Computed properties of K4Cd2PbSn (Amm2)

K4Cd2PbSn was modelled from K4Zn2PbSn (Amm2) by replacing Zn by Cd.

The geometry is from PBEsol (VASP, 450 eV cutoff) under symmetry constraints. Single-point runs followed with the hybrid HSE06 (VASP). Values from the machine-learned potential PET-OMAD-S and r2SCAN (GPAW) follow a separate relaxation.

Computing times, on virtual CPUs of a shared AMD EPYC server
Method | k-points | One run
PBEsol (VASP) | 4×4×4 | not given
r2SCAN (GPAW) | 4×4×4 | 3 min on 8 CPUs
HSE06 (VASP) | 2×2×2 | not given
HSE12s (VASP) | 2×2×2 | not given
PET-OMAD-S | n/a | under 1 s on 1 CPU
One run is the wall time to compute the 8-atom cell from scratch, at fixed geometry with those k-points, plus any analysis of its bands, orbitals and charges, which differs between methods.

Spin-orbit coupling is left out of the properties listed below, though the crystal holds Pb.

The crystal is orthorhombic (Amm2). Its primitive cell in extended XYZ format, in Å:
8
Lattice="6.3864 0 0 0 5.4289 4.2611 0 -5.4289 4.2611" pbc="T T T"
K 0 -3.548 4.343
K 0 3.548 4.343
K 3.193 1.898 2.564
K 3.193 -1.898 2.564
Cd 1.603 0 5.62
Cd 4.784 0 5.62
Sn 3.193 0 7.902
Pb 0 0 3.276

At 0 K, PBEsol finds no imaginary vibration at the zone centre.

Property | PBEsol | HSE06 | PET-OMAD-S | r2SCAN
Band gap (eV) | 0.00 | 0.30 | n/a | 0.13
Formation energy (eV/atom) | −0.187 | n/a | −0.193 | −0.287
Volume per atom (Å³) | 36.93 | n/a | 36.94 | 37.89
Bulk modulus (GPa) | 15 | n/a | 13 | n/a
Shear modulus (GPa) | 9 | n/a | 8 | n/a
Debye temperature from elasticity (K) | 146 | n/a | 138 | n/a

It has no band gap in PBEsol.